Crystal record: BeAlNi2 (Fm-3m)

BeAlNi2 was modelled from BeNi (Pm-3m) by replacing 50% of the Be by Al in an ordered pattern.

VASP relaxed the cell in PBEsol, with PBE PAW potentials (Be, Al, Ni), a 450 eV cutoff, Gaussian smearing of 0.1 eV. A copy was also relaxed with the machine-learned potential PET-OMAD-S.

Computing times, on virtual CPUs of a shared server
Method | k-points | One run
PBEsol (VASP) | 13×13×13 | 29 s on 1 CPU
MS2 (VASP) | 13×13×13 | 5 min on 1 CPU
PET-OMAD-S | n/a | under 1 s on 1 CPU
One run is the wall time to compute the 4-atom cell from scratch, at fixed geometry with those k-points, plus any analysis of its bands, orbitals and charges, which differs between methods.

The properties listed below are for a state with no moment on Ni. The thermal expansion is from quasi-harmonic theory to first order, for the perfect crystal. Against 85 measured crystals, PBEsol's mean coefficient was typically 8% off in insulators and 12% in metals, mostly too low, and one time in ten a quarter off or more. The phonons were computed in supercells, with k-meshes of their own and a smearing of 0.3 eV. The learned potential's expansion is only a rough guide: typically 10% off PBEsol's, and at times a third or more. A metal's electrons add a small part, which the learned potential leaves out. The heat capacity is that of harmonic phonons and any free electrons at the static lattice, with the work of expansion. Against 97 measured crystals, PBEsol's heat capacity was typically 1.5% off, and one time in ten 5% or more.

The crystal is cubic (Fm-3m). Its primitive cell in extended XYZ format, in Å:
4
Lattice="2.7434 0 2.7434 0 2.7434 2.7434 0 -2.7434 2.7434" pbc="T T T"
Al 0 0 0
Be 0 0 2.743
Ni 1.372 -1.372 4.115
Ni 1.372 1.372 4.115

Property | PBEsol | PET-OMAD-S
Formation energy (eV/atom) | −0.529 | n/a
Volume per atom (Å³) | 10.32 | 10.34
Mean linear thermal expansion coefficient at 300 K (10⁻⁶/K) | 11.2 | 11.6
Heat capacity at constant pressure at 300 K (J/(K·mol of atoms)) | 22.0 | 21.6

It has no band gap in PBEsol, and the states at the Fermi level are mainly Ni d.

At 0 K, PBEsol finds no imaginary vibration at the zone centre. Its PBEsol energy of mixing from BeNi and AlNi in the Pm-3m structure is +58 meV/atom.